Relaxed structures: Co2N

Films of Co2N with (100) faces were cut to different thicknesses. Each has the bulk's composition, and bare surfaces. The in-plane lattice was held at the bulk's, and all atoms relaxed.

The (100) surface of Co2N (Pnnm), 4.2 Å film, spin-polarized, relaxed in PBEsol:
6
Lattice="4.4846 0 0 0 2.7924 0 0 0 17.0557" pbc="T T F"
Co 3.408 1.396 7.08
N 4.449 0 7.473
Co 1.112 1.396 7.982
Co 3.354 0 9.074
N 2.207 1.396 9.583
Co 1.166 0 9.976

The (100) surface of Co2N (Pnnm), 6.3 Å film, relaxed in PBEsol:
9
Lattice="4.4846 0 0 0 2.7924 0 0 0 19.1665" pbc="T T F"
Co 3.522 1.396 6.994
N 0.032 0 7.455
Co 1.155 1.396 8.05
Co 3.317 0 8.943
N 2.242 1.396 9.583
Co 1.168 0 10.224
Co 3.33 1.396 11.117
N 4.453 0 11.711
Co 0.963 1.396 12.173

The (100) surface of Co2N (Pnnm), 8.4 Å film, relaxed in PBEsol:
12
Lattice="4.4846 0 0 0 2.7924 0 0 0 21.2772" pbc="T T F"
Co 3.489 1.396 6.946
N 4.475 0 7.421
Co 1.099 1.396 8.055
Co 3.258 0 8.883
N 2.211 1.396 9.557
Co 1.164 0 10.265
Co 3.407 1.396 11.013
N 4.453 0 11.72
Co 1.016 1.396 12.394
Co 3.341 0 13.222
N 2.233 1.396 13.856
Co 1.246 0 14.331

The (100) surface of Co2N (Pnnm), 10.6 Å film, relaxed in PBEsol:
15
Lattice="4.4846 0 0 0 2.7924 0 0 0 23.388" pbc="T T F"
Co 3.528 1.396 6.908
N 0.026 0 7.39
Co 1.128 1.396 8.038
Co 3.289 0 8.843
N 2.247 1.396 9.525
Co 1.216 0 10.27
Co 3.466 1.396 10.955
N 0 0 11.694
Co 1.018 1.396 12.433
Co 3.269 0 13.118
N 2.238 1.396 13.863
Co 1.195 0 14.545
Co 3.357 1.396 15.35
N 4.459 0 15.998
Co 0.957 1.396 16.48
